Relaxed structures: Ta2Ag9Ni

The Ni and Ta atoms of Ta2Ag9Ni were arranged in different patterns on the sites that they share. All patterns used one cell of 24 atoms with 6 of these sites, and the atoms and the lattice relaxed.

Ta2Ag9Ni (P4/mmm), spin-polarized, relaxed in r2SCAN:
{"group": "P4/mmm", "cell": {"a": 4.119, "c": 12.033}, "sites": [["Ag", "1c", 0.5, 0.5, 0], ["Ag", "2e", 0, 0.5, 0.5], ["Ag", "2h", 0.5, 0.5, 0.3274], ["Ag", "4i", 0, 0.5, 0.1561], ["Ni", "1a", 0, 0, 0], ["Ta", "2g", 0, 0, 0.3258]]}

Ta2Ag9Ni (I4/mmm), I4/mmm order with 67% unlike pairs, spin-polarized, relaxed in PBEsol:
{"group": "I4/mmm", "cell": {"a": 5.777, "c": 23.742}, "sites": [["Ag", "4c", 0, 0.5, 0], ["Ag", "8f", 0.25, 0.25, 0.25], ["Ag", "8g", 0, 0.5, 0.1678], ["Ag", "16m", 0.2461, 0.2461, 0.4145], ["Ni", "4e", 0, 0, 0.3293], ["Ta", "2a", 0, 0, 0], ["Ta", "2b", 0, 0, 0.5], ["Ta", "4e", 0, 0, 0.1659]]}

Ta2Ag9Ni (I4/mmm), I4/mmm order with 56% unlike pairs, unstable to distortion according to a learned potential, relaxed in r2SCAN:
{"group": "I4/mmm", "cell": {"a": 6.877, "c": 17.151}, "sites": [["Ag", "4d", 0, 0.5, 0.25], ["Ag", "8g", 0, 0.5, 0.0832], ["Ag", "8h", 0.231, 0.231, 0], ["Ag", "16m", 0.2301, 0.2301, 0.1662], ["Ni", "4e", 0, 0, 0.0802], ["Ta", "4e", 0, 0, 0.2716], ["Ta", "4e", 0, 0, 0.4245]]}

Ta2Ag9Ni (I4/mmm), I4/mmm order with 56% unlike pairs, unstable to distortion according to a learned potential, relaxed in PBEsol:
{"group": "I4/mmm", "cell": {"a": 6.79, "c": 17.08}, "sites": [["Ag", "4d", 0, 0.5, 0.25], ["Ag", "8g", 0, 0.5, 0.0831], ["Ag", "8h", 0.2317, 0.2317, 0], ["Ag", "16m", 0.2314, 0.2314, 0.166], ["Ni", "4e", 0, 0, 0.0809], ["Ta", "4e", 0, 0, 0.2696], ["Ta", "4e", 0, 0, 0.4241]]}
